Relaxed structures: VO2

In VO2, one O atom in 16 was replaced by P or S. All runs used one cell of 24 atoms, in which the atoms and the lattice relaxed.

P substituting for O in VO2 (P42/mnm), 1 in 16, spin-polarized, relaxed in r2SCAN:
{"group": "Imm2", "cell": {"a": 6.251, "b": 11.447, "c": 7.417}, "sites": [["O", "2a", 0, 0, 0.8103], ["O", "2b", 0, 0.5, 0.1802], ["O", "2b", 0, 0.5, 0.8138], ["O", "4d", 0, 0.2466, 0.15], ["O", "4d", 0, 0.2621, 0.7922], ["O", "8e", 0.192, 0.3749, 0.4784], ["O", "8e", 0.1938, 0.1272, 0.5192], ["P", "2a", 0, 0, 0.2242], ["V", "2a", 0, 0, 0.5763], ["V", "2b", 0, 0.5, 0.4153], ["V", "4d", 0, 0.1329, 0.0099], ["V", "4d", 0, 0.2546, 0.5608], ["V", "4d", 0, 0.3841, 0.9819]]}

P substituting for O in VO2 (P42/mnm), 1 in 16, spin-polarized, relaxed in PBEsol:
{"group": "Imm2", "cell": {"a": 6.312, "b": 11.249, "c": 7.252}, "sites": [["O", "2a", 0, 0, 0.8137], ["O", "2b", 0, 0.5, 0.1823], ["O", "2b", 0, 0.5, 0.8109], ["O", "4d", 0, 0.2483, 0.1577], ["O", "4d", 0, 0.2607, 0.7918], ["O", "8e", 0.1924, 0.3753, 0.4812], ["O", "8e", 0.1961, 0.1268, 0.515], ["P", "2a", 0, 0, 0.2282], ["V", "2a", 0, 0, 0.5689], ["V", "2b", 0, 0.5, 0.4248], ["V", "4d", 0, 0.132, 0.0081], ["V", "4d", 0, 0.2521, 0.5531], ["V", "4d", 0, 0.3818, 0.9826]]}

S substituting for O in VO2 (P42/mnm), 1 in 16, spin-polarized, relaxed in r2SCAN:
{"group": "Imm2", "cell": {"a": 6.233, "b": 11.523, "c": 7.345}, "sites": [["O", "2a", 0, 0, 0.1907], ["O", "2b", 0, 0.5, 0.1891], ["O", "2b", 0, 0.5, 0.8193], ["O", "4d", 0, 0.2465, 0.8438], ["O", "4d", 0, 0.2586, 0.2023], ["O", "8e", 0.1911, 0.3733, 0.5228], ["O", "8e", 0.1937, 0.1265, 0.4817], ["S", "2a", 0, 0, 0.7855], ["V", "2a", 0, 0, 0.423], ["V", "2b", 0, 0.5, 0.5817], ["V", "4d", 0, 0.1384, 0.9908], ["V", "4d", 0, 0.2532, 0.44], ["V", "4d", 0, 0.3853, 0.0196]]}

S substituting for O in VO2 (P42/mnm), 1 in 16, spin-polarized, relaxed in PBEsol:
{"group": "Imm2", "cell": {"a": 6.361, "b": 11.412, "c": 6.673}, "sites": [["O", "2a", 0, 0, 0.1781], ["O", "2b", 0, 0.5, 0.2017], ["O", "2b", 0, 0.5, 0.8074], ["O", "4d", 0, 0.2475, 0.8017], ["O", "4d", 0, 0.2593, 0.2108], ["O", "8e", 0.1989, 0.3738, 0.5167], ["O", "8e", 0.2002, 0.1261, 0.4855], ["S", "2a", 0, 0, 0.7842], ["V", "2a", 0, 0, 0.4431], ["V", "2b", 0, 0.5, 0.5313], ["V", "4d", 0, 0.1449, 0.0019], ["V", "4d", 0, 0.251, 0.4961], ["V", "4d", 0, 0.3788, 0.0121]]}
